Relaxed structures: Hf2Au2In

In Hf2Au2In, one In atom in 8 was replaced by Sn, Tl or Pb. All runs used one cell of 40 atoms, in which the atoms and the lattice relaxed.

Sn substituting for In in Hf2Au2In (P42/mnm), 1 in 8, relaxed in r2SCAN:
{"group": "I-4", "cell": {"a": 10.679, "c": 13.96}, "sites": [["Au", "8g", 0.1205, 0.7506, 0.2279], ["Au", "8g", 0.1206, 0.7499, 0.5219], ["Au", "8g", 0.1208, 0.7503, 0.7285], ["Au", "8g", 0.121, 0.7486, 0.0221], ["Hf", "8g", 0.0538, 0.2508, 0.3751], ["Hf", "8g", 0.054, 0.2498, 0.8749], ["Hf", "8g", 0.102, 0.2503, 0.6249], ["Hf", "8g", 0.1023, 0.251, 0.1254], ["In", "2b", 0, 0, 0.5], ["In", "2c", 0, 0.5, 0.25], ["In", "2d", 0, 0.5, 0.75], ["In", "4e", 0, 0, 0.2558], ["In", "4f", 0, 0.5, 0.5005], ["Sn", "2a", 0, 0, 0]]}

Sn substituting for In in Hf2Au2In (P42/mnm), 1 in 8, relaxed in PBEsol:
{"group": "I-4", "cell": {"a": 10.612, "c": 13.867}, "sites": [["Au", "8g", 0.1206, 0.7506, 0.2272], ["Au", "8g", 0.1207, 0.7499, 0.5227], ["Au", "8g", 0.1209, 0.7501, 0.7277], ["Au", "8g", 0.1211, 0.7487, 0.0228], ["Hf", "8g", 0.053, 0.2507, 0.3751], ["Hf", "8g", 0.0531, 0.2498, 0.8749], ["Hf", "8g", 0.1036, 0.2501, 0.6249], ["Hf", "8g", 0.104, 0.2508, 0.1254], ["In", "2b", 0, 0, 0.5], ["In", "2c", 0, 0.5, 0.25], ["In", "2d", 0, 0.5, 0.75], ["In", "4e", 0, 0, 0.2552], ["In", "4f", 0, 0.5, 0.5005], ["Sn", "2a", 0, 0, 0]]}

Tl substituting for In in Hf2Au2In (P42/mnm), 1 in 8, relaxed in r2SCAN:
{"group": "I-4", "cell": {"a": 10.687, "c": 13.952}, "sites": [["Au", "8g", 0.1202, 0.7503, 0.522], ["Au", "8g", 0.1207, 0.7503, 0.7286], ["Au", "8g", 0.1207, 0.75, 0.2278], ["Au", "8g", 0.1216, 0.7471, 0.0218], ["Hf", "8g", 0.0534, 0.2497, 0.3747], ["Hf", "8g", 0.0546, 0.2501, 0.8752], ["Hf", "8g", 0.1021, 0.25, 0.6254], ["Hf", "8g", 0.1021, 0.2514, 0.1248], ["In", "2b", 0, 0, 0.5], ["In", "2c", 0, 0.5, 0.25], ["In", "2d", 0, 0.5, 0.75], ["In", "4e", 0, 0, 0.2517], ["In", "4f", 0, 0.5, 0.5003], ["Tl", "2a", 0, 0, 0]]}

Tl substituting for In in Hf2Au2In (P42/mnm), 1 in 8, relaxed in PBEsol:
{"group": "I-4", "cell": {"a": 10.619, "c": 13.858}, "sites": [["Au", "8g", 0.1203, 0.7503, 0.5227], ["Au", "8g", 0.1207, 0.7503, 0.7278], ["Au", "8g", 0.1208, 0.7499, 0.2271], ["Au", "8g", 0.1217, 0.7472, 0.0226], ["Hf", "8g", 0.0525, 0.2497, 0.3747], ["Hf", "8g", 0.0536, 0.2501, 0.8752], ["Hf", "8g", 0.1037, 0.2512, 0.1248], ["Hf", "8g", 0.1037, 0.2499, 0.6253], ["In", "2b", 0, 0, 0.5], ["In", "2c", 0, 0.5, 0.25], ["In", "2d", 0, 0.5, 0.75], ["In", "4e", 0, 0, 0.2515], ["In", "4f", 0, 0.5, 0.5002], ["Tl", "2a", 0, 0, 0]]}

Pb substituting for In in Hf2Au2In (P42/mnm), 1 in 8, relaxed in r2SCAN:
{"group": "I-4", "cell": {"a": 10.706, "c": 13.942}, "sites": [["Au", "8g", 0.1201, 0.7509, 0.5221], ["Au", "8g", 0.1206, 0.7507, 0.2272], ["Au", "8g", 0.1208, 0.751, 0.7292], ["Au", "8g", 0.1221, 0.7455, 0.0217], ["Hf", "8g", 0.0531, 0.25, 0.3746], ["Hf", "8g", 0.0554, 0.2519, 0.8749], ["Hf", "8g", 0.1018, 0.2502, 0.6254], ["Hf", "8g", 0.1026, 0.2539, 0.1252], ["In", "2b", 0, 0, 0.5], ["In", "2c", 0, 0.5, 0.25], ["In", "2d", 0, 0.5, 0.75], ["In", "4e", 0, 0, 0.2559], ["In", "4f", 0, 0.5, 0.5002], ["Pb", "2a", 0, 0, 0]]}

Pb substituting for In in Hf2Au2In (P42/mnm), 1 in 8, relaxed in PBEsol:
{"group": "I-4", "cell": {"a": 10.638, "c": 13.849}, "sites": [["Au", "8g", 0.1202, 0.7508, 0.5228], ["Au", "8g", 0.1207, 0.7506, 0.2266], ["Au", "8g", 0.1209, 0.7508, 0.7282], ["Au", "8g", 0.1221, 0.7456, 0.0224], ["Hf", "8g", 0.0523, 0.2499, 0.3746], ["Hf", "8g", 0.0543, 0.2517, 0.8749], ["Hf", "8g", 0.1035, 0.2499, 0.6254], ["Hf", "8g", 0.1042, 0.2533, 0.1252], ["In", "2b", 0, 0, 0.5], ["In", "2c", 0, 0.5, 0.25], ["In", "2d", 0, 0.5, 0.75], ["In", "4e", 0, 0, 0.2552], ["In", "4f", 0, 0.5, 0.5002], ["Pb", "2a", 0, 0, 0]]}
